Monoclinic Ta2Nb2Ru5Co from first principles

This crystal was built from Nb4Ru5Co (C2/m) by replacing 50% of the Nb by Ta in an ordered pattern.

The geometry is from r2SCAN (our DFT code, 500 eV cutoff) under symmetry constraints. Single-point runs followed with the hybrid HSE06 (our DFT code). Values from PBEsol (our DFT code) and the machine-learned potential PET-OMat-S follow a separate relaxation.

Computing times, on virtual CPUs of a shared AMD EPYC server
Method | k-points | One run
r2SCAN (our DFT code) | 7×7×6 | 2.8 min on 1 CPU
r2SCAN (VASP) | 7×7×6 | not given
PBEsol (our DFT code) | 7×7×6 | 93 s on 1 CPU
r2SCAN (our DFT code, second run) | 7×7×6 | 3.4 min on 2 CPUs
HSE06 (our DFT code) | 7×7×6 | 2 min on 8 CPUs
PET-OMat-S | n/a | under 1 s on 1 CPU
One run is the wall time to compute the 10-atom cell from scratch, at fixed geometry with those k-points, plus any analysis of its bands, orbitals and charges, which differs between methods.

The properties listed below are for a state with no moment on Co. HSE06 tends to make a metal's bands too wide and its moments too large, so a GGA is often nearer to measurement. The density of states is a broadened average over interpolated bands, and can be 20% or more from the value at the Fermi level itself.

The crystal is monoclinic (Cm). Its primitive cell in extended XYZ format, in Å:
10
Lattice="7.1092 -2.1009 -0.0084 7.1092 2.1009 -0.0084 -1.8457 0 5.0319" pbc="T T T"
Co 12.373 0 4.985
Ta 2.528 0 0.654
Ta 4.718 0 3.307
Nb 9.842 0 4.384
Nb 7.651 0 1.705
Ru -0.911 0 2.509
Ru 1.756 0 3.143
Ru 10.615 0 1.894
Ru 5.235 0 0.695
Ru 7.135 0 4.316

Formation energy (eV/atom): r2SCAN gives −0.279, PBEsol gives −0.249, PET-OMat-S gives −0.234
Volume per atom (Å³): r2SCAN gives 15.02, PBEsol gives 14.78, PET-OMat-S gives 15.32
Bulk modulus (GPa): PET-OMat-S gives 242
Density of states within 0.4 eV of E_F (states/eV per atom): r2SCAN gives 0.56, HSE06 gives 0.30, PBEsol gives 0.63

It has no band gap in r2SCAN. It has none in HSE06 either.

At 0 K, PET-OMat-S finds no imaginary vibration in a supercell of 80 atoms.